Ti2Mn3Al (Cmmm)

Ti2Mn3Al was modelled from V2Mn3Al (Cmmm) by replacing V by Ti.

r2SCAN: meta-GGA DFT (VASP), gave the structure
PBEsol: plane-wave DFT (Quantum ESPRESSO), relaxed for itself
PET-OMat-S: machine-learned potential, relaxed for itself

Computing times, on virtual CPUs of a shared Intel Xeon server
Method | k-points | One run
r2SCAN (VASP) | 10×10×13 | not given
PBEsol (Quantum ESPRESSO) | 10×10×13 | 3.5 min on 16 CPUs
RPA@PBEsol (VASP) | n/a | not given
PET-OMat-S | n/a | under 1 s on 1 CPU
PBEsol+DMFT (w2dynamics) | 12×8×8 | not given
One run is the wall time to compute the 6-atom cell from scratch, at fixed geometry with those k-points, plus any analysis of its bands, orbitals and charges, which differs between methods. The RPA's time for a cell covers about twenty starts of its program, on the primitive cell and several k-meshes, which count as one run. DMFT's k-points and times are for primitive cells, which can have fewer atoms, and one run covers its bands and all the iterations of its loop.

r2SCAN tends to overstate a metal's moments. The formation energy's elemental references include antiferromagnetic fcc Mn. The density of states is a broadened average over interpolated bands, and can be 20% or more from the value at the Fermi level itself. The spins were started parallel, and another order may lie lower.

The crystal is orthorhombic (Cmmm). Its primitive cell in extended XYZ format, in Å:
6
Lattice="2.1892 -6.4259 0 2.1892 6.4259 0 0 0 3.0576" pbc="T T T"
Al 0 0 0
Ti 2.189 -2.063 0
Ti 2.189 2.063 0
Mn 2.189 0 1.529
Mn 2.189 -4.225 1.529
Mn 2.189 4.225 1.529

Formation energy (eV/atom): PBEsol gives −0.290, PET-OMat-S gives −0.329
Spin moment per atom (μB): PBEsol gives 0.58
Volume per atom (Å³): PBEsol gives 12.76, PET-OMat-S gives 13.29
Bulk modulus (GPa): PET-OMat-S gives 133
Density of states at E_F (states/eV per atom): PBEsol gives 0.82

Dynamical mean-field theory (PBEsol+DMFT in w2dynamics; U = 6 eV and J = 0.76 eV on Mn d; U = 3.7 eV and J = 0.57 eV on Ti d) describes the paramagnet at 600 K. Such results depend on U and J. The paramagnet is a metal whose quasiparticles are damped, so its mass enhancement is rough. It has a mass enhancement of 2.8 and unscreened d moments of up to 1.6 μB.

At 0 K, PET-OMat-S finds no imaginary vibration in a supercell of 12 atoms. The RPA's numerical error is about 5 meV per atom in a crystal with a clear gap and 15 in one without (40 in a magnetic metal), or at times three times that, so it doesn't resolve smaller differences. Its formation energies count from magnetic elements whose own energies can be 0.1 to 0.2 eV per atom off. In RPA@PBEsol (VASP), at the r2SCAN geometry and so with some strain energy, this crystal's formation energy from the elements is −0.254 eV/atom.